Relaxed structures: Ca2LaTaO6

Films of Ca2LaTaO6 with (010) faces were cut to different thicknesses. Each has the bulk's composition, and bare surfaces. Indices refer to the conventional cell of the ordered crystal (C2/m). The in-plane lattice was held at the bulk's, and all atoms relaxed.

Ca2LaTaO6 (C2/m), relaxed in r2SCAN+D3(BJ)-ATM:
{"group": "C2/m", "cell": {"a": 9.924, "b": 5.878, "c": 5.79, "beta": 122.84}, "sites": [["Ca", "4i", 0.2466, 0, 0.71], ["La", "2a", 0, 0, 0], ["O", "4i", 0.2161, 0.5, 0.8567], ["O", "8j", 0.0798, 0.2645, 0.3563], ["Ta", "2d", 0, 0.5, 0.5]]}

The (010) surface of Ca2LaTaO6 (C2/m), 5.9 Å film, relaxed in HSE06:
20
Lattice="8.3585 0.0191 0 -0.2642 5.7783 0 0 0 18.7057" pbc="T T F"
O 7.67 1.469 6.977
O 0.424 4.328 6.977
La 4.047 2.899 7.538
Ta -0.132 2.889 7.967
O 1.821 2.243 8.129
O 6.274 3.554 8.129
Ca 6.558 0.048 8.343
Ca 1.536 5.75 8.343
O 4.592 1.318 8.961
O 3.502 4.48 8.961
O 7.814 1.6 9.745
O 0.281 4.197 9.745
Ca 2.247 2.927 10.363
Ca 5.847 2.87 10.363
O 2.226 0.655 10.577
O 5.868 5.142 10.577
Ta 4.179 0.01 10.739
La 0 0 11.168
O 4.736 1.449 11.729
O 3.359 4.349 11.729

The (010) surface of Ca2LaTaO6 (C2/m), 5.9 Å film, relaxed in PBEsol:
20
Lattice="8.3163 -0.0002 0 -0.2762 5.7642 0 0 0 18.7057" pbc="T T F"
O 7.618 1.435 6.981
O 0.422 4.329 6.981
La 4.02 2.882 7.535
Ta -0.138 2.882 7.976
O 1.818 2.233 8.135
O 6.222 3.531 8.135
Ca 6.52 0.033 8.352
Ca 1.521 5.731 8.352
O 4.566 1.301 8.964
O 3.474 4.463 8.964
O 7.77 1.581 9.742
O 0.27 4.183 9.742
Ca 5.817 2.848 10.354
Ca 2.223 2.916 10.354
O 2.202 0.649 10.57
O 5.838 5.115 10.57
Ta 4.158 0 10.73
La 0 0 11.17
O 4.718 1.447 11.724
O 3.322 4.317 11.724

The (010) surface of Ca2LaTaO6 (C2/m), 5.9 Å film, relaxed in r2SCAN:
20
Lattice="8.3695 0.0002 0 -0.2777 5.7921 0 0 0 18.7057" pbc="T T F"
O 7.671 1.453 6.974
O 0.421 4.339 6.974
La 4.046 2.896 7.524
Ta -0.139 2.896 7.967
O 1.815 2.244 8.132
O 6.277 3.548 8.132
Ca 6.563 0.033 8.348
Ca 1.529 5.759 8.348
O 4.596 1.31 8.96
O 3.496 4.482 8.96
O 7.82 1.586 9.746
O 0.272 4.206 9.746
Ca 2.239 2.929 10.358
Ca 5.853 2.863 10.358
O 2.231 0.652 10.574
O 5.861 5.14 10.574
Ta 4.185 0 10.739
La 0 0 11.182
O 4.745 1.443 11.732
O 3.347 4.349 11.732

The (010) surface of Ca2LaTaO6 (C2/m), 5.9 Å film, relaxed in r2SCAN+D3(BJ)-ATM:
20
Lattice="8.3481 -0.0044 0 -0.2801 5.7834 0 0 0 18.7057" pbc="T T F"
O 7.644 1.446 6.971
O 0.424 4.333 6.971
La 4.034 2.89 7.522
Ta -0.14 2.892 7.965
O 1.81 2.238 8.131
O 6.258 3.541 8.131
Ca 6.543 0.03 8.351
Ca 1.525 5.749 8.351
O 4.581 1.306 8.963
O 3.487 4.473 8.963
O 7.801 1.579 9.743
O 0.267 4.2 9.743
Ca 2.229 2.924 10.355
Ca 5.839 2.855 10.355
O 2.224 0.651 10.575
O 5.844 5.128 10.575
Ta 4.174 -0.002 10.741
La 0 0 11.184
O 4.738 1.439 11.735
O 3.33 4.34 11.735

The (010) surface of Ca2LaTaO6 (C2/m), 8.8 Å film, relaxed in HSE06 (doubtful: the cells may differ in a second way, such as a distortion that only some of them made, so their differences needn't come from the stated change):
30
Lattice="8.3585 0.0191 0 -0.2642 5.7783 0 0 0 21.6406" pbc="T T F"
O 7.607 1.485 6.649
O 0.487 4.313 6.649
Ta -0.132 2.889 7.651
O 1.843 2.175 7.887
O 6.251 3.623 7.887
Ca 6.647 0.093 8.03
La 4.047 2.899 7.999
Ca 1.447 5.705 8.03
O 7.831 1.621 9.3
O 0.263 4.177 9.3
O 4.812 1.28 9.379
O 3.282 4.517 9.379
La 0 0 10.82
Ta 4.179 0.01 10.82
O 2.376 0.82 10.82
Ca 6.433 2.753 10.82
Ca 1.661 3.044 10.82
O 5.718 4.977 10.82
O 4.812 1.28 12.262
O 7.831 1.621 12.34
O 0.263 4.177 12.34
O 3.282 4.517 12.262
Ca 6.647 0.093 13.61
La 4.047 2.899 13.641
Ca 1.447 5.705 13.61
O 1.843 2.175 13.753
O 6.251 3.623 13.753
Ta -0.132 2.889 13.99
O 7.607 1.485 14.992
O 0.487 4.313 14.992

The (010) surface of Ca2LaTaO6 (C2/m), 8.8 Å film, relaxed in PBEsol (doubtful: the cells may differ in a second way, such as a distortion that only some of them made, so their differences needn't come from the stated change):
30
Lattice="8.3163 -0.0002 0 -0.2762 5.7642 0 0 0 21.6406" pbc="T T F"
O 7.515 1.462 6.677
O 0.525 4.302 6.677
Ta -0.138 2.882 7.677
O 1.829 2.151 7.932
O 6.211 3.613 7.932
La 4.02 2.882 7.979
Ca 6.58 0.097 8.089
Ca 1.46 5.667 8.089
O 7.773 1.61 9.325
O 0.267 4.154 9.325
O 4.782 1.275 9.376
O 3.258 4.489 9.376
La 0 0 10.82
Ta 4.158 0 10.82
O 2.347 0.798 10.82
Ca 6.388 2.741 10.82
Ca 1.652 3.023 10.82
O 5.693 4.966 10.82
O 4.782 1.275 12.264
O 7.773 1.61 12.315
O 0.267 4.154 12.315
O 3.258 4.489 12.264
Ca 6.58 0.097 13.551
Ca 1.46 5.667 13.551
O 1.829 2.151 13.709
La 4.02 2.882 13.661
O 6.211 3.613 13.709
Ta -0.138 2.882 13.963
O 7.515 1.462 14.963
O 0.525 4.302 14.963

The (010) surface of Ca2LaTaO6 (C2/m), 8.8 Å film, relaxed in r2SCAN (doubtful: the cells may differ in a second way, such as a distortion that only some of them made, so their differences needn't come from the stated change):
30
Lattice="8.3695 0.0002 0 -0.2777 5.7921 0 0 0 21.6406" pbc="T T F"
O 7.579 1.477 6.663
O 0.512 4.315 6.663
Ta -0.139 2.896 7.665
O 1.833 2.166 7.921
O 6.259 3.626 7.921
La 4.046 2.896 7.971
Ca 6.629 0.092 8.072
Ca 1.463 5.7 8.072
O 7.827 1.617 9.315
O 0.265 4.175 9.315
O 4.814 1.275 9.374
O 3.278 4.517 9.374
La 0 0 10.82
Ta 4.185 0 10.82
O 2.375 0.804 10.82
Ca 6.431 2.756 10.82
Ca 1.66 3.036 10.82
O 5.716 4.988 10.82
O 4.814 1.275 12.267
O 7.827 1.617 12.325
O 0.265 4.175 12.325
O 3.278 4.517 12.267
Ca 6.629 0.092 13.568
Ca 1.463 5.7 13.568
O 1.833 2.166 13.719
La 4.046 2.896 13.67
O 6.259 3.626 13.719
Ta -0.139 2.896 13.976
O 7.579 1.477 14.978
O 0.512 4.315 14.978

The (010) surface of Ca2LaTaO6 (C2/m), 8.8 Å film, relaxed in r2SCAN+D3(BJ)-ATM (doubtful: the cells may differ in a second way, such as a distortion that only some of them made, so their differences needn't come from the stated change):
30
Lattice="8.3481 -0.0044 0 -0.2801 5.7834 0 0 0 21.6406" pbc="T T F"
O 7.541 1.474 6.67
O 0.527 4.305 6.67
Ta -0.14 2.892 7.672
O 1.827 2.156 7.933
O 6.241 3.623 7.933
La 4.034 2.89 7.963
Ca 6.601 0.094 8.09
Ca 1.467 5.685 8.09
O 7.805 1.613 9.321
O 0.263 4.166 9.321
O 4.797 1.274 9.375
O 3.271 4.506 9.375
La 0 0 10.82
Ta 4.174 -0.002 10.82
O 2.365 0.795 10.82
Ca 6.411 2.753 10.82
Ca 1.657 3.026 10.82
O 5.703 4.984 10.82
O 4.797 1.274 12.266
O 7.805 1.613 12.32
O 0.263 4.166 12.32
O 3.271 4.506 12.266
Ca 6.601 0.094 13.551
Ca 1.467 5.685 13.551
O 1.827 2.156 13.707
La 4.034 2.89 13.677
O 6.241 3.623 13.707
Ta -0.14 2.892 13.969
O 7.541 1.474 14.97
O 0.527 4.305 14.97

The (010) surface of Ca2LaTaO6 (C2/m), 11.7 Å film, relaxed in HSE06:
40
Lattice="8.3585 0.0191 0 -0.2642 5.7783 0 0 0 24.5755" pbc="T T F"
O 7.674 1.458 6.744
O 0.421 4.34 6.744
La 4.047 2.899 7.476
Ta -0.132 2.889 7.727
O 1.841 2.267 7.951
O 6.254 3.53 7.951
Ca 6.698 0.017 8.199
Ca 1.396 5.781 8.199
O 4.698 1.278 8.878
O 3.396 4.519 8.878
O 7.925 1.586 9.458
O 0.17 4.211 9.458
Ca 6.131 2.818 10.196
Ca 1.964 2.979 10.196
Ta 4.179 0.01 10.498
O 2.297 0.696 10.468
O 5.798 5.101 10.468
La 0 0 11.178
O 4.737 1.449 11.634
O 3.357 4.349 11.634
O 7.669 1.469 12.942
O 0.426 4.328 12.942
La 4.047 2.899 13.398
O 1.751 2.202 14.108
Ta -0.132 2.889 14.078
O 6.344 3.595 14.108
Ca 6.275 0.1 14.38
Ca 1.819 5.698 14.38
O 4.481 1.332 15.117
O 3.613 4.466 15.117
O 7.708 1.64 15.697
O 0.387 4.158 15.697
Ca 2.387 2.896 16.376
Ca 5.707 2.901 16.376
O 2.206 0.632 16.625
O 5.888 5.166 16.625
Ta 4.179 0.01 16.848
La 0 0 17.1
O 4.732 1.46 17.831
O 3.362 4.337 17.831

The (010) surface of Ca2LaTaO6 (C2/m), 11.7 Å film, relaxed in PBEsol:
40
Lattice="8.3163 -0.0002 0 -0.2762 5.7642 0 0 0 24.5755" pbc="T T F"
O 7.617 1.424 6.77
O 0.423 4.34 6.77
La 4.02 2.882 7.493
Ta -0.138 2.882 7.754
O 1.834 2.257 7.982
O 6.207 3.507 7.982
Ca 6.658 0.002 8.231
Ca 1.382 5.762 8.231
O 4.678 1.262 8.893
O 3.362 4.502 8.893
O 7.884 1.565 9.481
O 0.156 4.199 9.481
Ca 6.101 2.796 10.214
Ca 1.939 2.968 10.214
Ta 4.158 0 10.51
O 2.275 0.697 10.481
O 5.765 5.067 10.481
La 0 0 11.192
O 4.732 1.444 11.642
O 3.308 4.32 11.642
O 7.604 1.437 12.934
O 0.436 4.327 12.934
La 4.02 2.882 13.383
O 1.745 2.185 14.094
Ta -0.138 2.882 14.065
O 6.295 3.579 14.094
Ca 6.235 0.086 14.362
Ca 1.805 5.678 14.362
O 4.452 1.317 15.095
O 3.588 4.447 15.095
O 7.658 1.62 15.682
O 0.382 4.144 15.682
Ca 2.362 2.884 16.344
Ca 5.678 2.88 16.344
O 2.186 0.625 16.594
O 5.854 5.139 16.594
Ta 4.158 0 16.821
La 0 0 17.082
O 4.719 1.458 17.805
O 3.321 4.306 17.805

The (010) surface of Ca2LaTaO6 (C2/m), 11.7 Å film, relaxed in r2SCAN:
40
Lattice="8.3695 0.0002 0 -0.2777 5.7921 0 0 0 24.5755" pbc="T T F"
O 7.676 1.439 6.749
O 0.416 4.353 6.749
La 4.046 2.896 7.478
Ta -0.139 2.896 7.731
O 1.834 2.272 7.963
O 6.258 3.52 7.963
Ca 1.662 0.004 8.214
Ca 6.43 5.789 8.214
O 4.713 1.265 8.886
O 3.379 4.527 8.886
O 7.94 1.57 9.465
O 0.152 4.222 9.465
Ca 6.15 2.805 10.211
Ca 1.941 2.987 10.211
Ta 4.185 0 10.503
O 2.304 0.707 10.476
O 5.788 5.086 10.476
La 0 0 11.193
O 4.766 1.436 11.642
O 3.326 4.356 11.642
O 7.65 1.46 12.933
O 0.442 4.332 12.933
La 4.046 2.896 13.382
O 1.742 2.189 14.099
Ta -0.139 2.896 14.073
O 6.35 3.603 14.099
Ca 6.265 0.091 14.364
Ca 1.827 5.701 14.364
O 4.475 1.326 15.11
O 3.617 4.466 15.11
O 7.702 1.631 15.69
O 0.39 4.161 15.69
Ca 2.384 2.893 16.362
Ca 5.708 2.9 16.362
O 2.212 0.624 16.613
O 5.88 5.168 16.613
Ta 4.185 0 16.844
La 0 0 17.097
O 4.739 1.457 17.827
O 3.353 4.335 17.827

The (010) surface of Ca2LaTaO6 (C2/m), 11.7 Å film, relaxed in r2SCAN+D3(BJ)-ATM:
40
Lattice="8.3481 -0.0044 0 -0.2801 5.7834 0 0 0 24.5755" pbc="T T F"
O 7.648 1.432 6.76
O 0.42 4.347 6.76
La 4.034 2.89 7.493
Ta -0.14 2.892 7.742
O 1.829 2.267 7.978
O 6.239 3.512 7.978
Ca 1.659 0.004 8.231
Ca 6.409 5.775 8.231
O 4.704 1.259 8.901
O 3.364 4.52 8.901
O 7.925 1.563 9.474
O 0.143 4.216 9.474
Ca 6.143 2.795 10.23
Ca 1.925 2.984 10.23
Ta 4.174 -0.002 10.513
O 2.298 0.712 10.493
O 5.77 5.067 10.493
La 0 0 11.203
O 4.766 1.428 11.654
O 3.302 4.351 11.654
O 7.616 1.457 12.922
O 0.452 4.322 12.922
La 4.034 2.89 13.373
O 1.736 2.178 14.083
Ta -0.14 2.892 14.062
O 6.332 3.601 14.083
Ca 6.239 0.09 14.346
Ca 1.829 5.689 14.346
O 4.457 1.323 15.101
O 3.611 4.456 15.101
O 7.678 1.626 15.674
O 0.39 4.153 15.674
Ca 2.375 2.886 16.345
Ca 5.693 2.893 16.345
O 2.205 0.622 16.598
O 5.863 5.157 16.598
Ta 4.174 -0.002 16.834
La 0 0 17.083
O 4.734 1.454 17.815
O 3.334 4.325 17.815
